Relaxed structures: Sc4SbTeSe2

In Sc4SbTeSe2, a fraction x of the Se atoms was replaced by S. Every composition used one cell of 8 atoms with 2 of these sites, and the atoms and the lattice relaxed.

Sc4SbTeSe2 (P2/m), relaxed in PBEsol (our DFT code):
{"group": "P2/m", "cell": {"a": 6.822, "b": 3.932, "c": 6.919, "beta": 109.12}, "sites": [["Sb", "1a", 0, 0, 0], ["Sc", "2m", 0.2331, 0, 0.7189], ["Sc", "2n", 0.2519, 0.5, 0.2748], ["Se", "1f", 0, 0.5, 0.5], ["Se", "1g", 0.5, 0, 0.5], ["Te", "1e", 0.5, 0.5, 0]]}

Sc4SbTeSe2 (P2/m), relaxed in r2SCAN-L (VASP):
{"group": "P2/m", "cell": {"a": 6.928, "b": 3.991, "c": 6.977, "beta": 109.26}, "sites": [["Sb", "1a", 0, 0, 0], ["Sc", "2m", 0.2315, 0, 0.7209], ["Sc", "2n", 0.2486, 0.5, 0.2713], ["Se", "1f", 0, 0.5, 0.5], ["Se", "1g", 0.5, 0, 0.5], ["Te", "1e", 0.5, 0.5, 0]]}

Sc4SbTeSe2 (P2/m), relaxed in HSE06 (our DFT code):
{"group": "P2/m", "cell": {"a": 6.9, "b": 3.971, "c": 6.965, "beta": 109.11}, "sites": [["Sb", "1a", 0, 0, 0], ["Sc", "2m", 0.2285, 0, 0.7176], ["Sc", "2n", 0.248, 0.5, 0.2725], ["Se", "1f", 0, 0.5, 0.5], ["Se", "1g", 0.5, 0, 0.5], ["Te", "1e", 0.5, 0.5, 0]]}

Sc4SbTeSe2 (P2/m), relaxed in LDA (CP2K):
{"group": "P2/m", "cell": {"a": 6.764, "b": 3.896, "c": 6.851, "beta": 109.14}, "sites": [["Sb", "1a", 0, 0, 0], ["Sc", "2m", 0.2329, 0, 0.7188], ["Sc", "2n", 0.2516, 0.5, 0.2748], ["Se", "1f", 0, 0.5, 0.5], ["Se", "1g", 0.5, 0, 0.5], ["Te", "1e", 0.5, 0.5, 0]]}

Sc4SbTeSeS (P2/m), relaxed in PBEsol (our DFT code):
{"group": "P2/m", "cell": {"a": 6.753, "b": 3.866, "c": 6.871, "beta": 108.9}, "sites": [["S", "1f", 0, 0.5, 0.5], ["Sb", "1a", 0, 0, 0], ["Sc", "2m", 0.2209, 0, 0.709], ["Sc", "2n", 0.2428, 0.5, 0.2809], ["Se", "1g", 0.5, 0, 0.5], ["Te", "1e", 0.5, 0.5, 0]]}

Sc4SbTeSeS (P2/m), relaxed in r2SCAN-L (VASP):
{"group": "P2/m", "cell": {"a": 6.856, "b": 3.925, "c": 6.923, "beta": 109.05}, "sites": [["S", "1f", 0, 0.5, 0.5], ["Sb", "1a", 0, 0, 0], ["Sc", "2m", 0.2196, 0, 0.7104], ["Sc", "2n", 0.2401, 0.5, 0.2779], ["Se", "1g", 0.5, 0, 0.5], ["Te", "1e", 0.5, 0.5, 0]]}

Sc4SbTeSeS (P2/m), relaxed in HSE06 (our DFT code):
{"group": "P2/m", "cell": {"a": 6.832, "b": 3.905, "c": 6.91, "beta": 108.92}, "sites": [["S", "1f", 0, 0.5, 0.5], ["Sb", "1a", 0, 0, 0], ["Sc", "2m", 0.2183, 0, 0.7086], ["Sc", "2n", 0.2404, 0.5, 0.2786], ["Se", "1g", 0.5, 0, 0.5], ["Te", "1e", 0.5, 0.5, 0]]}

Sc4SbTeSeS (P2/m), relaxed in LDA (CP2K):
{"group": "P2/m", "cell": {"a": 6.695, "b": 3.829, "c": 6.8, "beta": 108.92}, "sites": [["S", "1f", 0, 0.5, 0.5], ["Sb", "1a", 0, 0, 0], ["Sc", "2m", 0.2208, 0, 0.7088], ["Sc", "2n", 0.2427, 0.5, 0.2812], ["Se", "1g", 0.5, 0, 0.5], ["Te", "1e", 0.5, 0.5, 0]]}

Sc4SbTeS2 (P2/m), relaxed in PBEsol (our DFT code):
{"group": "P2/m", "cell": {"a": 6.605, "b": 3.807, "c": 6.855, "beta": 108.71}, "sites": [["S", "1f", 0, 0.5, 0.5], ["S", "1g", 0.5, 0, 0.5], ["Sb", "1a", 0, 0, 0], ["Sc", "2m", 0.23, 0, 0.7048], ["Sc", "2n", 0.2588, 0.5, 0.2909], ["Te", "1e", 0.5, 0.5, 0]]}

Sc4SbTeS2 (P2/m), relaxed in r2SCAN-L (VASP):
{"group": "P2/m", "cell": {"a": 6.716, "b": 3.869, "c": 6.889, "beta": 108.92}, "sites": [["S", "1f", 0, 0.5, 0.5], ["S", "1g", 0.5, 0, 0.5], ["Sb", "1a", 0, 0, 0], ["Sc", "2m", 0.2286, 0, 0.7065], ["Sc", "2n", 0.2554, 0.5, 0.2872], ["Te", "1e", 0.5, 0.5, 0]]}

Sc4SbTeS2 (P2/m), relaxed in HSE06 (our DFT code):
{"group": "P2/m", "cell": {"a": 6.692, "b": 3.853, "c": 6.882, "beta": 108.84}, "sites": [["S", "1f", 0, 0.5, 0.5], ["S", "1g", 0.5, 0, 0.5], ["Sb", "1a", 0, 0, 0], ["Sc", "2m", 0.2264, 0, 0.7051], ["Sc", "2n", 0.2545, 0.5, 0.2873], ["Te", "1e", 0.5, 0.5, 0]]}
